Relaxed structures: Nb4AlSiC2

In Nb4AlSiC2, one Si atom in 4 was replaced by Ge, As or In. All runs used one cell of 32 atoms, in which the atoms and the lattice relaxed.

Nb4AlSiC2 (P-6m2), relaxed in PBEsol:
{"group": "P-6m2", "cell": {"a": 3.132, "c": 13.158}, "sites": [["Al", "1a", 0, 0, 0], ["C", "2h", "1/3", "2/3", 0.2583], ["Nb", "2g", 0, 0, 0.3519], ["Nb", "2i", "2/3", "1/3", 0.1672], ["Si", "1f", "2/3", "1/3", 0.5]]}

Nb4AlSiC2 (P-6m2), relaxed in r2SCAN+SOC:
{"group": "P-6m2", "cell": {"a": 3.16, "c": 13.169}, "sites": [["Al", "1a", 0, 0, 0], ["C", "2i", "2/3", "1/3", 0.2588], ["Nb", "2g", 0, 0, 0.353], ["Nb", "2h", "1/3", "2/3", 0.1672], ["Si", "1d", "1/3", "2/3", 0.5]]}

Nb4AlSiC2 (P-6m2), relaxed in HSE06:
{"group": "P-6m2", "cell": {"a": 3.145, "c": 13.097}, "sites": [["Al", "1a", 0, 0, 0], ["C", "2i", "2/3", "1/3", 0.2588], ["Nb", "2g", 0, 0, 0.3521], ["Nb", "2h", "1/3", "2/3", 0.1677], ["Si", "1d", "1/3", "2/3", 0.5]]}

Ge substituting for Si in Nb4AlSiC2 (P-6m2), 1 in 4, relaxed in r2SCAN:
{"group": "P-6m2", "cell": {"a": 6.325, "c": 13.194}, "sites": [["Al", "1c", "1/3", "2/3", 0], ["Al", "3j", 0.3328, 0.1664, 0], ["C", "2i", "2/3", "1/3", 0.2577], ["C", "6n", 0.1671, 0.3342, 0.2584], ["Ge", "1b", 0, 0, 0.5], ["Nb", "2g", 0, 0, 0.1669], ["Nb", "2h", "1/3", "2/3", 0.3539], ["Nb", "6n", 0.0006, 0.5003, 0.1669], ["Nb", "6n", 0.3351, 0.1675, 0.3511], ["Si", "3k", 0.5025, 0.005, 0.5]]}

Ge substituting for Si in Nb4AlSiC2 (P-6m2), 1 in 4, relaxed in PBEsol:
{"group": "P-6m2", "cell": {"a": 6.271, "c": 13.177}, "sites": [["Al", "1c", "1/3", "2/3", 0], ["Al", "3j", 0.3329, 0.1664, 0], ["C", "2i", "2/3", "1/3", 0.2572], ["C", "6n", 0.1671, 0.3342, 0.258], ["Ge", "1b", 0, 0, 0.5], ["Nb", "2g", 0, 0, 0.1669], ["Nb", "2h", "1/3", "2/3", 0.3528], ["Nb", "6n", 0.0006, 0.5003, 0.1669], ["Nb", "6n", 0.3349, 0.1674, 0.3502], ["Si", "3k", 0.5025, 0.005, 0.5]]}

Ge substituting for Si in Nb4AlSiC2 (P-6m2), 1 in 4, relaxed in r2SCAN+SOC:
{"group": "P-6m2", "cell": {"a": 6.325, "c": 13.193}, "sites": [["Al", "1c", "1/3", "2/3", 0], ["Al", "3j", 0.3328, 0.1664, 0], ["C", "2i", "2/3", "1/3", 0.2577], ["C", "6n", 0.1671, 0.3342, 0.2584], ["Ge", "1b", 0, 0, 0.5], ["Nb", "2g", 0, 0, 0.1669], ["Nb", "2h", "1/3", "2/3", 0.3539], ["Nb", "6n", 0.0006, 0.5003, 0.1669], ["Nb", "6n", 0.3351, 0.1675, 0.3512], ["Si", "3k", 0.5025, 0.005, 0.5]]}

Ge substituting for Si in Nb4AlSiC2 (P-6m2), 1 in 4, relaxed in HSE06:
{"group": "P-6m2", "cell": {"a": 6.297, "c": 13.122}, "sites": [["Al", "1c", "1/3", "2/3", 0], ["Al", "3j", 0.3327, 0.1664, 0], ["C", "2i", "2/3", "1/3", 0.2576], ["C", "6n", 0.1671, 0.3342, 0.2583], ["Ge", "1b", 0, 0, 0.5], ["Nb", "2g", 0, 0, 0.1674], ["Nb", "2h", "1/3", "2/3", 0.3529], ["Nb", "6n", 0.0005, 0.5003, 0.1673], ["Nb", "6n", 0.335, 0.1675, 0.3503], ["Si", "3k", 0.5023, 0.0045, 0.5]]}

As substituting for Si in Nb4AlSiC2 (P-6m2), 1 in 4, relaxed in r2SCAN:
{"group": "P-6m2", "cell": {"a": 6.371, "c": 13.023}, "sites": [["Al", "1c", "1/3", "2/3", 0], ["Al", "3j", 0.3314, 0.1657, 0], ["As", "1b", 0, 0, 0.5], ["C", "2i", "2/3", "1/3", 0.2591], ["C", "6n", 0.1674, 0.3347, 0.2598], ["Nb", "2g", 0, 0, 0.1684], ["Nb", "2h", "1/3", "2/3", 0.3555], ["Nb", "6n", 0.0003, 0.5002, 0.1682], ["Nb", "6n", 0.3337, 0.1668, 0.3539], ["Si", "3k", 0.5021, 0.0041, 0.5]]}

As substituting for Si in Nb4AlSiC2 (P-6m2), 1 in 4, relaxed in PBEsol:
{"group": "P-6m2", "cell": {"a": 6.316, "c": 13.001}, "sites": [["Al", "1c", "1/3", "2/3", 0], ["Al", "3j", 0.3319, 0.1659, 0], ["As", "1b", 0, 0, 0.5], ["C", "2i", "2/3", "1/3", 0.2588], ["C", "6n", 0.1673, 0.3345, 0.2594], ["Nb", "2g", 0, 0, 0.1683], ["Nb", "2h", "1/3", "2/3", 0.3542], ["Nb", "6n", 0.0003, 0.5002, 0.1683], ["Nb", "6n", 0.3331, 0.1665, 0.3529], ["Si", "3k", 0.502, 0.0039, 0.5]]}

As substituting for Si in Nb4AlSiC2 (P-6m2), 1 in 4, relaxed in r2SCAN+SOC:
{"group": "P-6m2", "cell": {"a": 6.372, "c": 13.018}, "sites": [["Al", "1c", "1/3", "2/3", 0], ["Al", "3j", 0.3315, 0.1657, 0], ["As", "1b", 0, 0, 0.5], ["C", "2i", "2/3", "1/3", 0.2592], ["C", "6n", 0.1673, 0.3347, 0.2598], ["Nb", "2g", 0, 0, 0.1684], ["Nb", "2h", "1/3", "2/3", 0.3555], ["Nb", "6n", 0.0003, 0.5001, 0.1683], ["Nb", "6n", 0.3335, 0.1668, 0.354], ["Si", "3k", 0.502, 0.0041, 0.5]]}

As substituting for Si in Nb4AlSiC2 (P-6m2), 1 in 4, relaxed in HSE06:
{"group": "P-6m2", "cell": {"a": 6.343, "c": 12.943}, "sites": [["Al", "1c", "1/3", "2/3", 0], ["Al", "3j", 0.3311, 0.1656, 0], ["As", "1b", 0, 0, 0.5], ["C", "2i", "2/3", "1/3", 0.2591], ["C", "6n", 0.1674, 0.3348, 0.2598], ["Nb", "2g", 0, 0, 0.169], ["Nb", "2h", "1/3", "2/3", 0.3544], ["Nb", "6n", 0.0003, 0.5001, 0.1687], ["Nb", "6n", 0.3332, 0.1666, 0.3532], ["Si", "3k", 0.502, 0.0039, 0.5]]}

In substituting for Si in Nb4AlSiC2 (P-6m2), 1 in 4, relaxed in r2SCAN:
{"group": "P-6m2", "cell": {"a": 6.29, "c": 13.499}, "sites": [["Al", "1c", "1/3", "2/3", 0], ["Al", "3j", 0.3323, 0.1662, 0], ["C", "2i", "2/3", "1/3", 0.2518], ["C", "6n", 0.1678, 0.3356, 0.2553], ["In", "1b", 0, 0, 0.5], ["Nb", "2g", 0, 0, 0.1643], ["Nb", "2h", "1/3", "2/3", 0.3541], ["Nb", "6n", 0.0023, 0.5012, 0.1643], ["Nb", "6n", 0.3404, 0.1702, 0.3436], ["Si", "3k", 0.5095, 0.019, 0.5]]}

In substituting for Si in Nb4AlSiC2 (P-6m2), 1 in 4, relaxed in PBEsol:
{"group": "P-6m2", "cell": {"a": 6.25, "c": 13.436}, "sites": [["Al", "1c", "1/3", "2/3", 0], ["Al", "3j", 0.332, 0.166, 0], ["C", "2i", "2/3", "1/3", 0.2516], ["C", "6n", 0.1678, 0.3356, 0.2551], ["In", "1b", 0, 0, 0.5], ["Nb", "2g", 0, 0, 0.1648], ["Nb", "2h", "1/3", "2/3", 0.3522], ["Nb", "6n", 0.0021, 0.5011, 0.1645], ["Nb", "6n", 0.3402, 0.1701, 0.3431], ["Si", "3k", 0.5087, 0.0174, 0.5]]}

In substituting for Si in Nb4AlSiC2 (P-6m2), 1 in 4, relaxed in r2SCAN+SOC:
{"group": "P-6m2", "cell": {"a": 6.29, "c": 13.498}, "sites": [["Al", "1c", "1/3", "2/3", 0], ["Al", "3j", 0.3322, 0.1661, 0], ["C", "2i", "2/3", "1/3", 0.2518], ["C", "6n", 0.1678, 0.3356, 0.2553], ["In", "1b", 0, 0, 0.5], ["Nb", "2g", 0, 0, 0.1644], ["Nb", "2h", "1/3", "2/3", 0.3541], ["Nb", "6n", 0.0023, 0.5012, 0.1643], ["Nb", "6n", 0.3404, 0.1702, 0.3436], ["Si", "3k", 0.5095, 0.019, 0.5]]}

In substituting for Si in Nb4AlSiC2 (P-6m2), 1 in 4, relaxed in HSE06:
{"group": "P-6m2", "cell": {"a": 6.268, "c": 13.416}, "sites": [["Al", "1c", "1/3", "2/3", 0], ["Al", "3j", 0.3315, 0.1658, 0], ["C", "2i", "2/3", "1/3", 0.2519], ["C", "6n", 0.1679, 0.3359, 0.2552], ["In", "1b", 0, 0, 0.5], ["Nb", "2g", 0, 0, 0.1652], ["Nb", "2h", "1/3", "2/3", 0.3526], ["Nb", "6n", 0.0022, 0.5011, 0.1649], ["Nb", "6n", 0.3403, 0.1702, 0.3429], ["Si", "3k", 0.5092, 0.0184, 0.5]]}
